Relaxed structures: Ca2RuIrGaSi

Shear strain was applied to Ca2RuIrGaSi between [010] and [100]. The strain is the decrease of the right angle between them, in hundredths of a radian. Indices refer to the conventional cell of the ordered crystal (Pmm2). On the tetragonal axes of the simpler crystal in which Ru and Ir aren't told apart, [010] is of the type <100> and [100] is of the type <100>. Only the atoms relaxed in the strained cells.

Ca2RuIrGaSi (Pmm2), relaxed in rev-vdW-DF2 (CP2K):
{"group": "Pmm2", "cell": {"a": 4.274, "b": 4.275, "c": 6.774}, "sites": [["Ca", "1a", 0, 0, 0.0061], ["Ca", "1d", 0.5, 0.5, 0.6411], ["Ga", "1a", 0, 0, 0.5179], ["Ir", "1c", 0.5, 0, 0.3163], ["Ru", "1b", 0, 0.5, 0.3158], ["Si", "1d", 0.5, 0.5, 0.1516]]}

Ca2RuIrGaSi (Pmm2), +2.25% shear strain between [010] and [100], relaxed in r2SCAN (our DFT code):
{"group": "P2", "cell": {"a": 4.267, "b": 6.793, "c": 4.272, "beta": 91.29}, "sites": [["Ca", "1a", 0, 0.0086, 0], ["Ca", "1d", 0.5, 0.637, 0.5], ["Ga", "1a", 0, 0.5132, 0], ["Ir", "1c", 0.5, 0.3163, 0], ["Ru", "1b", 0, 0.3158, 0.5], ["Si", "1d", 0.5, 0.1578, 0.5]]}

Ca2RuIrGaSi (Pmm2), +2.25% shear strain between [010] and [100], relaxed in PBEsol (our DFT code):
{"group": "P2", "cell": {"a": 4.236, "b": 6.753, "c": 4.24, "beta": 91.29}, "sites": [["Ca", "1a", 0, 0.0071, 0], ["Ca", "1d", 0.5, 0.6384, 0.5], ["Ga", "1a", 0, 0.516, 0], ["Ir", "1c", 0.5, 0.3165, 0], ["Ru", "1b", 0, 0.3159, 0.5], ["Si", "1d", 0.5, 0.1549, 0.5]]}

Ca2RuIrGaSi (Pmm2), +2.25% shear strain between [010] and [100], relaxed in mBEEF (VASP):
{"group": "P2", "cell": {"a": 4.246, "b": 6.889, "c": 4.253, "beta": 91.29}, "sites": [["Ca", "1a", 0, 0.0079, 0], ["Ca", "1d", 0.5, 0.639, 0.5], ["Ga", "1a", 0, 0.508, 0], ["Ir", "1c", 0.5, 0.3169, 0], ["Ru", "1b", 0, 0.3161, 0.5], ["Si", "1d", 0.5, 0.1609, 0.5]]}

Ca2RuIrGaSi (Pmm2), +2.25% shear strain between [010] and [100], relaxed in HSE06 (our DFT code):
{"group": "P2", "cell": {"a": 4.273, "b": 6.84, "c": 4.277, "beta": 91.29}, "sites": [["Ca", "1a", 0, 0.99, 0], ["Ca", "1d", 0.5, 0.364, 0.5], ["Ga", "1a", 0, 0.4923, 0], ["Ir", "1b", 0, 0.6844, 0.5], ["Ru", "1c", 0.5, 0.6847, 0], ["Si", "1d", 0.5, 0.8357, 0.5]]}

Ca2RuIrGaSi (Pmm2), +2.25% shear strain between [010] and [100], relaxed in rev-vdW-DF2 (CP2K):
{"group": "P2", "cell": {"a": 4.269, "b": 6.762, "c": 4.271, "beta": 91.29}, "sites": [["Ca", "1a", 0, 0.0054, 0], ["Ca", "1d", 0.5, 0.6413, 0.5], ["Ga", "1a", 0, 0.519, 0], ["Ir", "1c", 0.5, 0.3162, 0], ["Ru", "1b", 0, 0.316, 0.5], ["Si", "1d", 0.5, 0.151, 0.5]]}

Ca2RuIrGaSi (Pmm2), +4.5% shear strain between [010] and [100], relaxed in r2SCAN (our DFT code):
{"group": "P2", "cell": {"a": 4.268, "b": 6.793, "c": 4.273, "beta": 92.58}, "sites": [["Ca", "1a", 0, 0.0084, 0], ["Ca", "1d", 0.5, 0.6373, 0.5], ["Ga", "1a", 0, 0.5132, 0], ["Ir", "1c", 0.5, 0.3162, 0], ["Ru", "1b", 0, 0.3158, 0.5], ["Si", "1d", 0.5, 0.1579, 0.5]]}

Ca2RuIrGaSi (Pmm2), +4.5% shear strain between [010] and [100], relaxed in PBEsol (our DFT code):
{"group": "P2", "cell": {"a": 4.236, "b": 6.753, "c": 4.241, "beta": 92.58}, "sites": [["Ca", "1a", 0, 0.0069, 0], ["Ca", "1d", 0.5, 0.6387, 0.5], ["Ga", "1a", 0, 0.5159, 0], ["Ir", "1c", 0.5, 0.3165, 0], ["Ru", "1b", 0, 0.3159, 0.5], ["Si", "1d", 0.5, 0.1549, 0.5]]}

Ca2RuIrGaSi (Pmm2), +4.5% shear strain between [010] and [100], relaxed in mBEEF (VASP):
{"group": "P2", "cell": {"a": 4.247, "b": 6.889, "c": 4.253, "beta": 92.58}, "sites": [["Ca", "1a", 0, 0.0075, 0], ["Ca", "1d", 0.5, 0.6389, 0.5], ["Ga", "1a", 0, 0.5083, 0], ["Ir", "1c", 0.5, 0.317, 0], ["Ru", "1b", 0, 0.3161, 0.5], ["Si", "1d", 0.5, 0.161, 0.5]]}

Ca2RuIrGaSi (Pmm2), +4.5% shear strain between [010] and [100], relaxed in HSE06 (our DFT code):
{"group": "P2", "cell": {"a": 4.274, "b": 6.84, "c": 4.278, "beta": 92.58}, "sites": [["Ca", "1a", 0, 0.9902, 0], ["Ca", "1d", 0.5, 0.3638, 0.5], ["Ga", "1a", 0, 0.4923, 0], ["Ir", "1b", 0, 0.6844, 0.5], ["Ru", "1c", 0.5, 0.6848, 0], ["Si", "1d", 0.5, 0.8357, 0.5]]}

Ca2RuIrGaSi (Pmm2), +4.5% shear strain between [010] and [100], relaxed in rev-vdW-DF2 (CP2K):
{"group": "P2", "cell": {"a": 4.27, "b": 6.762, "c": 4.271, "beta": 92.58}, "sites": [["Ca", "1a", 0, 0.0051, 0], ["Ca", "1d", 0.5, 0.6416, 0.5], ["Ga", "1a", 0, 0.5191, 0], ["Ir", "1c", 0.5, 0.3161, 0], ["Ru", "1b", 0, 0.316, 0.5], ["Si", "1d", 0.5, 0.1509, 0.5]]}

Ca2RuIrGaSi (Pmm2), +6.75% shear strain between [010] and [100], relaxed in r2SCAN (our DFT code):
{"group": "P2", "cell": {"a": 4.269, "b": 6.793, "c": 4.274, "beta": 93.87}, "sites": [["Ca", "1a", 0, 0.0081, 0], ["Ca", "1d", 0.5, 0.6377, 0.5], ["Ga", "1a", 0, 0.5132, 0], ["Ir", "1c", 0.5, 0.3162, 0], ["Ru", "1b", 0, 0.3158, 0.5], ["Si", "1d", 0.5, 0.1579, 0.5]]}

Ca2RuIrGaSi (Pmm2), +6.75% shear strain between [010] and [100], relaxed in PBEsol (our DFT code):
{"group": "P2", "cell": {"a": 4.238, "b": 6.753, "c": 4.242, "beta": 93.87}, "sites": [["Ca", "1a", 0, 0.0065, 0], ["Ca", "1d", 0.5, 0.6391, 0.5], ["Ga", "1a", 0, 0.5159, 0], ["Ir", "1c", 0.5, 0.3165, 0], ["Ru", "1b", 0, 0.3158, 0.5], ["Si", "1d", 0.5, 0.155, 0.5]]}

Ca2RuIrGaSi (Pmm2), +6.75% shear strain between [010] and [100], relaxed in HSE06 (our DFT code):
{"group": "P2", "cell": {"a": 4.275, "b": 6.84, "c": 4.279, "beta": 93.87}, "sites": [["Ca", "1a", 0, 0.9906, 0], ["Ca", "1d", 0.5, 0.3633, 0.5], ["Ga", "1a", 0, 0.4923, 0], ["Ir", "1b", 0, 0.6844, 0.5], ["Ru", "1c", 0.5, 0.6849, 0], ["Si", "1d", 0.5, 0.8357, 0.5]]}
